Relaxed structures: Sr4Zn3F14

In Sr4Zn3F14, a fraction x of the Sr atoms was replaced by Ba. Every composition used one cell of 21 atoms with 4 of these sites, and the atoms and the lattice relaxed.

Sr4Zn3F14 (P-62m), relaxed in r2SCAN (VASP):
{"group": "P-62m", "cell": {"a": 6.773, "c": 7.122}, "sites": [["F", "2d", "1/3", "2/3", 0.5], ["F", "3f", 0, 0.7331, 0], ["F", "3g", 0, 0.7589, 0.5], ["F", "6i", 0, 0.3901, 0.232], ["Sr", "2c", "1/3", "2/3", 0], ["Sr", "2e", 0, 0, 0.238], ["Zn", "3g", 0, 0.4587, 0.5]]}

Sr4Zn3F14 (P-62m), relaxed in PBEsol (VASP):
{"group": "P-62m", "cell": {"a": 6.754, "c": 7.104}, "sites": [["F", "2d", "1/3", "2/3", 0.5], ["F", "3f", 0, 0.733, 0], ["F", "3g", 0, 0.7591, 0.5], ["F", "6i", 0, 0.3893, 0.2305], ["Sr", "2c", "1/3", "2/3", 0], ["Sr", "2e", 0, 0, 0.2379], ["Zn", "3g", 0, 0.4551, 0.5]]}

BaSr3Zn3F14 (P31m), relaxed in PBEsol (VASP):
{"group": "P31m", "cell": {"a": 6.814, "c": 7.215}, "sites": [["Ba", "1a", 0, 0, 0.9969], ["F", "2b", "1/3", "2/3", 0.733], ["F", "3c", 0, 0.3875, 0.4673], ["F", "3c", 0, 0.4005, 0.0004], ["F", "3c", 0, 0.7245, 0.246], ["F", "3c", 0, 0.7561, 0.7219], ["Sr", "1a", 0, 0, 0.4721], ["Sr", "2b", "1/3", "2/3", 0.2415], ["Zn", "3c", 0, 0.4591, 0.7315]]}

Ba2Sr2Zn3F14 (P3), relaxed in PBEsol (VASP):
{"group": "P3", "cell": {"a": 6.904, "c": 7.243}, "sites": [["Ba", "1a", 0, 0, 0.2386], ["Ba", "1c", "2/3", "1/3", 0.9942], ["F", "1a", 0, 0, 0.7396], ["F", "1b", "1/3", "2/3", 0.727], ["F", "3d", 0.056, 0.3391, 0.4719], ["F", "3d", 0.0711, 0.3448, 0.9958], ["F", "3d", 0.4047, 0.3463, 0.2462], ["F", "3d", 0.4198, 0.3261, 0.7219], ["Sr", "1b", "1/3", "2/3", 0.243], ["Sr", "1c", "2/3", "1/3", 0.4746], ["Zn", "3d", 0.1334, 0.3341, 0.7315]]}

Ba3SrZn3F14 (P31m), relaxed in r2SCAN (VASP):
{"group": "P31m", "cell": {"a": 7.015, "c": 7.318}, "sites": [["Ba", "1a", 0, 0, 0.9918], ["Ba", "2b", "1/3", "2/3", 0.2419], ["F", "2b", "1/3", "2/3", 0.7305], ["F", "3c", 0, 0.3834, 0.4783], ["F", "3c", 0, 0.3977, 0.9892], ["F", "3c", 0, 0.7396, 0.2479], ["F", "3c", 0, 0.7553, 0.722], ["Sr", "1a", 0, 0, 0.4784], ["Zn", "3c", 0, 0.4723, 0.7307]]}

Ba3SrZn3F14 (P31m), relaxed in PBEsol (VASP):
{"group": "P31m", "cell": {"a": 6.99, "c": 7.275}, "sites": [["Ba", "1a", 0, 0, 0.9918], ["Ba", "2b", "1/3", "2/3", 0.2413], ["F", "2b", "1/3", "2/3", 0.7317], ["F", "3c", 0, 0.3841, 0.4764], ["F", "3c", 0, 0.3963, 0.9913], ["F", "3c", 0, 0.7388, 0.2467], ["F", "3c", 0, 0.7566, 0.7222], ["Sr", "1a", 0, 0, 0.4774], ["Zn", "3c", 0, 0.4717, 0.7314]]}

Ba4Zn3F14 (P-62m), relaxed in PBEsol (VASP):
{"group": "P-62m", "cell": {"a": 7.052, "c": 7.379}, "sites": [["Ba", "2c", "1/3", "2/3", 0], ["Ba", "2e", 0, 0, 0.2422], ["F", "2d", "1/3", "2/3", 0.5], ["F", "3f", 0, 0.7293, 0], ["F", "3g", 0, 0.7524, 0.5], ["F", "6i", 0, 0.3933, 0.2446], ["Zn", "3g", 0, 0.4713, 0.5]]}
